SnCd2Se2Te (P-3m1)

SnCd2Se2Te was modelled from SnGe2Se2Te (P-3m1; itself made from GeSe by substitution) by replacing Ge by Cd.

How was it computed?
Structure relaxed by PBEsol in the program VASP. Relaxed separately: the machine-learned potential SevenNet-l3i5.

Computing times, on virtual CPUs of a shared server
Method | k-points | One run
PBEsol (VASP) | 11×11×4 | 1.8 min on 1 CPU
SevenNet-l3i5 | n/a | under 1 s on 1 CPU
One run is the wall time to compute the 6-atom cell from scratch, at fixed geometry with those k-points, plus any analysis of its bands, orbitals and charges, which differs between methods.

The density of states is a broadened average over interpolated bands, and can be 20% or more from the value at the Fermi level itself.

Where are the atoms?
The crystal is trigonal, P-3m1 (No. 164), with a = 4.172 Å, c = 10.024 Å. Its sites are Cd 2d (2/3, 1/3, 0.1741); Se 2d (1/3, 2/3, 0.3280); Sn 1b (0, 0, 1/2); Te 1a (0, 0, 0).

What does the calculation predict?
Property | Method and value
Formation energy (eV/atom) | PBEsol gives −0.398, SevenNet-l3i5 gives −0.394
Volume per atom (Å³) | PBEsol gives 25.18, SevenNet-l3i5 gives 26.81
Bulk modulus (GPa) | SevenNet-l3i5 gives 53
Density of states at E_F (states/eV per atom) | PBEsol gives 0.13

It has no band gap in PBEsol.

What is known of its stability?
At 0 K, SevenNet-l3i5 finds it unstable, with imaginary vibration at the zone centre (down to 41i cm⁻¹).